Relaxed structures: Pd3Bi2AlI2

Hydrostatic pressure was applied to Pd3Bi2AlI2. The atoms and the lattice relaxed at each pressure.

Pd3Bi2AlI2 (I-4m2), unstable to distortion according to a learned potential, relaxed in r2SCAN+rVV10 (VASP):
{"group": "I-4m2", "cell": {"a": 3.778, "c": 28.031}, "sites": [["Al", "2b", 0, 0, 0.5], ["Bi", "4f", 0, 0.5, 0.1074], ["I", "4e", 0, 0, 0.196], ["Pd", "2a", 0, 0, 0], ["Pd", "4f", 0, 0.5, 0.5678]]}

Pd3Bi2AlI2 (I-4m2), at 1.5 GPa, relaxed in PBE+D3(BJ) (VASP):
{"group": "I-4m2", "cell": {"a": 3.719, "c": 27.523}, "sites": [["Al", "2b", 0, 0, 0.5], ["Bi", "4f", 0, 0.5, 0.1111], ["I", "4e", 0, 0, 0.201], ["Pd", "2a", 0, 0, 0], ["Pd", "4f", 0, 0.5, 0.57]]}

Pd3Bi2AlI2 (I-4m2), at 3 GPa, relaxed in PBE+D3(BJ) (VASP):
{"group": "I-4m2", "cell": {"a": 3.691, "c": 27.295}, "sites": [["Al", "2b", 0, 0, 0.5], ["Bi", "4f", 0, 0.5, 0.1123], ["I", "4e", 0, 0, 0.2026], ["Pd", "2a", 0, 0, 0], ["Pd", "4f", 0, 0.5, 0.5709]]}

Pd3Bi2AlI2 (I-4m2), at 4.5 GPa, relaxed in PBE+D3(BJ) (VASP):
{"group": "I-4m2", "cell": {"a": 3.666, "c": 27.12}, "sites": [["Al", "2b", 0, 0, 0.5], ["Bi", "4f", 0, 0.5, 0.1133], ["I", "4e", 0, 0, 0.2037], ["Pd", "2a", 0, 0, 0], ["Pd", "4f", 0, 0.5, 0.5715]]}

Pd3Bi2AlI2 (I-4m2), at 4.5 GPa, relaxed in r2SCAN+rVV10 (VASP):
{"group": "I-4m2", "cell": {"a": 3.689, "c": 27.264}, "sites": [["Al", "2b", 0, 0, 0.5], ["Bi", "4f", 0, 0.5, 0.1118], ["I", "4e", 0, 0, 0.2017], ["Pd", "2a", 0, 0, 0], ["Pd", "4f", 0, 0.5, 0.5707]]}
